Relaxed structures: InSbNi2O6

One point defect at a time was put into InSbNi2O6: Sb-on-Ni antisite (site 2 of 2); Sb-on-In antisite; Sb vacancy. The perfect cell has 40 atoms. Its lattice was held, and the atoms relaxed.

InSbNi2O6 (R3), spin-polarized, not the ground state, relaxed in PBE (VASP):
{"group": "R3", "cell": {"a": 5.289, "c": 14.174}, "sites": [["In", "3a", 0, 0, 0.2051], ["Ni", "3a", 0, 0, 0.4923], ["Ni", "3a", 0, 0, 0.9976], ["O", "9b", 0.0157, 0.7165, 0.6004], ["O", "9b", 0.0244, 0.3499, 0.7613], ["Sb", "3a", 0, 0, 0.6963]]}

A neutral Sb-on-Ni antisite (site 2 of 2) in InSbNi2O6 (R3), 40-atom cell, spin-polarized, not the ground state, relaxed in PBE (VASP):
{"group": "R3", "cell": {"a": 10.578, "c": 14.174}, "sites": [["In", "3a", 0, 0, 0.7944], ["In", "9b", 0.0111, 0.5065, 0.7931], ["Ni", "3a", 0, 0, 0.0004], ["Ni", "9b", 0.003, 0.5021, 0.0016], ["Ni", "9b", 0.0034, 0.5016, 0.5088], ["O", "9b", 0.0034, 0.1476, 0.4009], ["O", "9b", 0.0081, 0.6492, 0.4004], ["O", "9b", 0.0098, 0.8367, 0.2396], ["O", "9b", 0.0122, 0.3387, 0.2379], ["O", "9b", 0.0161, 0.189, 0.7283], ["O", "9b", 0.1408, 0.6758, 0.2367], ["O", "9b", 0.1541, 0.1525, 0.9057], ["O", "9b", 0.1802, 0.4861, 0.735], ["Sb", "3a", 0, 0, 0.3003], ["Sb", "3a", 0, 0, 0.5189], ["Sb", "9b", 0.17, 0.3402, 0.6388]]}

A neutral Sb-on-In antisite in InSbNi2O6 (R3), 40-atom cell, spin-polarized, not the ground state, relaxed in PBE (VASP):
{"group": "R3", "cell": {"a": 10.578, "c": 14.174}, "sites": [["In", "9b", 0.1661, 0.8322, 0.1275], ["Ni", "3a", 0, 0, 0.0048], ["Ni", "3a", 0, 0, 0.5075], ["Ni", "9b", 0.0016, 0.501, 0.0013], ["Ni", "9b", 0.1671, 0.3358, 0.8412], ["O", "9b", 0.0076, 0.1493, 0.3992], ["O", "9b", 0.0098, 0.6499, 0.4006], ["O", "9b", 0.0123, 0.8375, 0.2385], ["O", "9b", 0.0123, 0.3372, 0.2376], ["O", "9b", 0.015, 0.1943, 0.7317], ["O", "9b", 0.1593, 0.1579, 0.9076], ["O", "9b", 0.1631, 0.6748, 0.2387], ["O", "9b", 0.1749, 0.4838, 0.7335], ["Sb", "3a", 0, 0, 0.3036], ["Sb", "3a", 0, 0, 0.795], ["Sb", "9b", 0.1667, 0.3336, 0.637]]}

A neutral Sb vacancy in InSbNi2O6 (R3), 40-atom cell, spin-polarized, not the ground state, relaxed in PBE (VASP):
{"group": "R3", "cell": {"a": 10.578, "c": 14.174}, "sites": [["In", "3a", 0, 0, 0.79], ["In", "9b", 0.0002, 0.4981, 0.791], ["Ni", "3a", 0, 0, 0.0017], ["Ni", "3a", 0, 0, 0.4875], ["Ni", "9b", 0.0175, 0.511, 0.9974], ["Ni", "9b", 0.1585, 0.8236, 0.844], ["O", "9b", 0.0057, 0.3211, 0.2475], ["O", "9b", 0.0093, 0.6923, 0.7267], ["O", "9b", 0.0097, 0.1948, 0.7356], ["O", "9b", 0.0172, 0.1592, 0.4148], ["O", "9b", 0.0195, 0.8137, 0.2349], ["O", "9b", 0.1602, 0.1523, 0.9044], ["O", "9b", 0.1631, 0.1579, 0.5705], ["O", "9b", 0.1827, 0.4817, 0.7348], ["Sb", "9b", 0.0066, 0.5, 0.3023]]}
